LaNdCrO4 (I4mm)

LaNdCrO4 was modelled from LaNdCuO4 (I4mm; itself made from Nd2CuO4 by substitution) by replacing Cu by Cr.

Structure relaxed by PBEsol in the program VASP. Relaxed separately: the machine-learned potential SevenNet-0.

Computing times, on virtual CPUs of a shared server
Method | k-points | One run
PBEsol (VASP) | 9×9×9 | 2 min on 16 CPUs
SevenNet-0 | n/a | under 1 s on 1 CPU
One run is the wall time to compute the 7-atom cell from scratch, at fixed geometry with those k-points, plus any analysis of its bands, orbitals and charges, which differs between methods.

PBEsol: Without U the 4f levels lie too near the Fermi level. The spins were started parallel, and another order may lie lower.

{"space_group": "I4mm (No. 107)", "abc_angstrom": [3.967, 3.967, 12.284], "angles": [90, 90, 90], "sites": [["O", "4b", 0, 0.5, 0.2466], ["O", "4b", 0, 0.5, 0.0034], ["Cr", "2a", 0, 0, 0.0033], ["La", "2a", 0, 0, 0.3489], ["Nd", "2a", 0, 0, 0.6479]]}

La has 8 O at 2.35 to 2.75 Å; Nd has 8 O at 2.32 to 2.66 Å; Cr has 4 O at 1.98 Å.

At 0 K, SevenNet-0 finds it unstable, with imaginary vibration in a supercell of 56 atoms (down to 79i cm⁻¹).

Property | PBEsol | SevenNet-0
Band gap (eV) | 0.17 | n/a
Formation energy (eV/atom) | −2.882 | n/a
Spin moment per atom (μB) | 1.00 | n/a
Volume per atom (Å³) | 13.81 | 14.71
Bulk modulus (GPa) | n/a | 137

The PBEsol gap is so narrow that the bands may be crossed or inverted.